Relaxed structures: LaRu2SiAs

One point defect at a time was put into LaRu2SiAs: Si vacancy; As vacancy; Ru vacancy. The perfect cell has 25 atoms. Its lattice was held, and the atoms relaxed.

A neutral Si vacancy in LaRu2SiAs (I4mm), 25-atom cell, relaxed in r2SCAN:
{"group": "I4", "cell": {"a": 9.438, "c": 10.218}, "sites": [["As", "2a", 0, 0, 0.2329], ["As", "8c", 0.1001, 0.6996, 0.7355], ["La", "2a", 0, 0, 0.602], ["La", "8c", 0.1, 0.7045, 0.1002], ["Ru", "4b", 0, 0.5, 0.3531], ["Ru", "8c", 0.0979, 0.2003, 0.3551], ["Ru", "8c", 0.1012, 0.2015, 0.847], ["Si", "8c", 0.1028, 0.6985, 0.4547]]}

A neutral Si vacancy in LaRu2SiAs (I4mm), 25-atom cell, relaxed in PBEsol:
{"group": "I4", "cell": {"a": 9.369, "c": 10.075}, "sites": [["As", "2a", 0, 0, 0.2284], ["As", "8c", 0.1002, 0.6998, 0.7321], ["La", "2a", 0, 0, 0.6004], ["La", "8c", 0.101, 0.7033, 0.101], ["Ru", "4b", 0, 0.5, 0.3523], ["Ru", "8c", 0.0977, 0.2004, 0.3544], ["Ru", "8c", 0.0991, 0.1975, 0.849], ["Si", "8c", 0.1037, 0.698, 0.458]]}

A neutral As vacancy in LaRu2SiAs (I4mm), 25-atom cell, relaxed in r2SCAN:
{"group": "I4", "cell": {"a": 9.438, "c": 10.218}, "sites": [["As", "8c", 0.1057, 0.6971, 0.3348], ["La", "2a", 0, 0, 0.1974], ["La", "8c", 0.1018, 0.7015, 0.7006], ["Ru", "4b", 0, 0.5, 0.4526], ["Ru", "8c", 0.097, 0.2006, 0.449], ["Ru", "8c", 0.0988, 0.1964, 0.9578], ["Si", "2a", 0, 0, 0.5547], ["Si", "8c", 0.1004, 0.6994, 0.0543]]}

A neutral As vacancy in LaRu2SiAs (I4mm), 25-atom cell, relaxed in PBEsol:
{"group": "I4", "cell": {"a": 9.369, "c": 10.075}, "sites": [["As", "8c", 0.1058, 0.6971, 0.3319], ["La", "2a", 0, 0, 0.1997], ["La", "8c", 0.102, 0.7009, 0.7006], ["Ru", "4b", 0, 0.5, 0.4524], ["Ru", "8c", 0.097, 0.2005, 0.4495], ["Ru", "8c", 0.0972, 0.1935, 0.9547], ["Si", "2a", 0, 0, 0.5599], ["Si", "8c", 0.1003, 0.6998, 0.0579]]}

A neutral Ru vacancy in LaRu2SiAs (I4mm), 25-atom cell, relaxed in r2SCAN:
24
Lattice="2.1104 -6.3311 -5.109 -2.1104 6.3311 -5.109 6.3311 2.1104 -5.109" pbc="T T T"
Ru 6.338 -0.007 -12.784
Ru 4.255 2.089 -12.802
La 4.183 4.225 -10.256
La 4.204 -0.017 -10.171
Si 2.099 2.126 -8.766
Si 2.122 6.316 -8.766
Si 2.138 -2.111 -8.674
Si 6.303 -2.11 -8.674
Ru 2.076 0.021 -7.693
Ru 6.37 0.022 -7.709
Ru -0.007 2.117 -7.675
Ru 4.211 2.082 -7.672
Ru 2.11 4.221 -7.68
As 4.217 -4.109 -6.582
As 4.224 -0.112 -6.582
As 0 0 -6.411
As 0.018 4.235 -6.44
As 4.202 4.206 -6.44
La 2.148 -2.115 -5.147
La 2.127 2.127 -5.062
Si 0 0 -3.677
Ru 2.121 0.028 -2.563
Ru -0.039 2.088 -2.6
La 0 0 -0.018

A neutral Ru vacancy in LaRu2SiAs (I4mm), 25-atom cell, relaxed in PBEsol:
24
Lattice="2.0951 -6.2852 -5.0375 -2.0951 6.2852 -5.0375 6.2852 2.0951 -5.0375" pbc="T T T"
Ru 6.294 -0.009 -12.61
Ru 4.225 2.066 -12.622
La 4.165 4.194 -10.107
La 4.177 -0.013 -10.037
Si 2.085 2.115 -8.694
Si 2.105 6.265 -8.694
Si 2.151 -2.096 -8.569
Si 6.229 -2.094 -8.569
Ru 2.06 0.029 -7.585
Ru 6.327 0.026 -7.587
Ru -0.009 2.104 -7.573
Ru 4.178 2.066 -7.557
Ru 2.095 4.19 -7.573
As 4.189 -4.062 -6.468
As 4.191 -0.128 -6.468
As 0 0 -6.305
As 0.023 4.203 -6.316
As 4.167 4.177 -6.316
La 2.12 -2.099 -5.069
La 2.108 2.108 -5
Si 0 0 -3.65
Ru 2.108 0.029 -2.519
Ru -0.041 2.069 -2.549
La 0 0 -0.014
